Relaxed structures: CaLaIrNi

In CaLaIrNi, every Ni atom was replaced by Co, Pt or Au. Each began in the structure of CaLaIrNi, and the atoms and the lattice relaxed within its symmetry.

CaLaIrNi (Amm2), relaxed in PBEsol (VASP):
{"group": "Amm2", "cell": {"a": 4.09, "b": 4.063, "c": 10.622}, "sites": [["Ca", "2a", 0, 0, 0.9997], ["Ir", "2a", 0, 0, 0.7071], ["La", "2b", 0.5, 0, 0.2845], ["Ni", "2b", 0.5, 0, 0.5796]]}

CaLaIrNi (Amm2), relaxed in vdW-DF-cx (SIESTA):
{"group": "Amm2", "cell": {"a": 4.077, "b": 4.056, "c": 10.575}, "sites": [["Ca", "2a", 0, 0, 0.9991], ["Ir", "2a", 0, 0, 0.7082], ["La", "2b", 0.5, 0, 0.2868], ["Ni", "2b", 0.5, 0, 0.5767]]}

CaLaIrCo (Amm2), spin-polarized, relaxed in vdW-DF-cx (SIESTA):
{"group": "Amm2", "cell": {"a": 4.184, "b": 4.266, "c": 10.171}, "sites": [["Ca", "2a", 0, 0, 0.0045], ["Co", "2b", 0.5, 0, 0.4063], ["Ir", "2a", 0, 0, 0.3064], ["La", "2b", 0.5, 0, 0.712]]}

CaLaIrPt (Amm2), relaxed in vdW-DF-cx (SIESTA):
{"group": "Amm2", "cell": {"a": 4.18, "b": 3.968, "c": 10.964}, "sites": [["Ca", "2a", 0, 0, 0.0004], ["Ir", "2a", 0, 0, 0.7223], ["La", "2b", 0.5, 0, 0.2864], ["Pt", "2b", 0.5, 0, 0.5618]]}

CaLaIrAu (Amm2), relaxed in vdW-DF-cx (SIESTA):
{"group": "Amm2", "cell": {"a": 4.242, "b": 3.961, "c": 11.294}, "sites": [["Au", "2b", 0.5, 0, 0.5606], ["Ca", "2a", 0, 0, 0.9989], ["Ir", "2a", 0, 0, 0.7297], ["La", "2b", 0.5, 0, 0.2818]]}

CaLaIrAu (Amm2), held on the lattice of CaLaIrNi, relaxed in PBEsol (VASP):
{"group": "Amm2", "cell": {"a": 4.095, "b": 4.059, "c": 10.614}, "sites": [["Au", "2b", 0.5, 0, 0.5582], ["Ca", "2a", 0, 0, 0.0009], ["Ir", "2a", 0, 0, 0.7303], ["La", "2b", 0.5, 0, 0.2816]]}

CaLaIrAu (Amm2), held on the lattice of CaLaIrNi, relaxed in vdW-DF-cx (SIESTA):
{"group": "Amm2", "cell": {"a": 4.084, "b": 4.05, "c": 10.568}, "sites": [["Au", "2b", 0.5, 0, 0.5569], ["Ca", "2a", 0, 0, 0.0008], ["Ir", "2a", 0, 0, 0.7322], ["La", "2b", 0.5, 0, 0.281]]}
